Crystal record: Ti5MnPt6 (Immm)

The starting structure is a calculated one from the Alexandria database (agm006131442).

Structure relaxed by r2SCAN in our DFT code. Relaxed separately: PBEsol (our DFT code) and the machine-learned potential SevenNet-0.

Computing times, on virtual CPUs of a shared AMD EPYC server
Method | k-points | One run
r2SCAN (our DFT code) | 10×10×10 | 2.4 min on 8 CPUs
r2SCAN (VASP) | 10×10×10 | not given
PBEsol (our DFT code) | 10×10×10 | 1.9 min on 4 CPUs
r2SCAN+rVV10 (our DFT code) | 10×10×10 | 1.9 min on 4 CPUs
SevenNet-0 | n/a | under 1 s on 1 CPU
PBEsol+DMFT (w2dynamics) | 10×10×10 | not given
One run is the wall time to compute the 12-atom cell from scratch, at fixed geometry with those k-points, plus any analysis of its bands, orbitals and charges, which differs between methods. DMFT's k-points and times are for primitive cells, which can have fewer atoms, and one run covers its bands and all the iterations of its loop.

r2SCAN tends to overstate a metal's moments. The formation energy's elemental references include antiferromagnetic fcc Mn. The density of states is a broadened average over interpolated bands, and can be 20% or more from the value at the Fermi level itself. Bulk Ti5MnPt6 was computed with parallel spins. At its relaxed geometry under PBEsol, the lower of two antiparallel starts ends within 15 meV per magnetic atom, so the true order is left open. That test may not hold for r2SCAN, which finds much larger moments.

Property | r2SCAN | PBEsol | SevenNet-0
Formation energy (eV/atom) | −0.935 | −0.852 | −0.887
Spin moment per atom (μB) | 0.55 | 0.10 | n/a
Volume per atom (Å³) | 15.25 | 14.70 | 15.63
Bulk modulus (GPa) | n/a | 209 | 212
Density of states within 0.4 eV of E_F (states/eV per atom) | 0.73 | 0.89 | n/a
Shear modulus (GPa) | n/a | 99 | 38

It has no band gap in r2SCAN. Dynamical mean-field theory (PBEsol+DMFT in w2dynamics; U = 6 eV and J = 0.76 eV on Mn d; U = 3.7 eV and J = 0.57 eV on Ti d) describes the paramagnet at 600 K. Such results depend on U and J. The paramagnet is a metal whose carriers scatter off the localised d electrons of Mn, so no mass enhancement is given. It has unscreened d moments of up to 3.5 μB.

At 0 K, PBEsol finds no imaginary vibration at the zone centre.

The crystal is orthorhombic (Immm). Its primitive cell in POSCAR format:
Ti5MnPt6
1.0
3.9942 0 0
-1.9971 3.8237 5.9913
1.9971 -3.8237 5.9913
Ti Mn Pt
5 1 6
Direct
0 0 0
0 0.33 0.33
0 0.67 0.67
0.5 0.1618 0.1618
0.5 0.8382 0.8382
0.5 0.5 0.5
0.2443 0.7443 0.2557
0.7557 0.2557 0.7443
0.2522 0.4197 0.9154
0.7478 0.5803 0.0846
0.7478 0.9154 0.4197
0.2522 0.0846 0.5803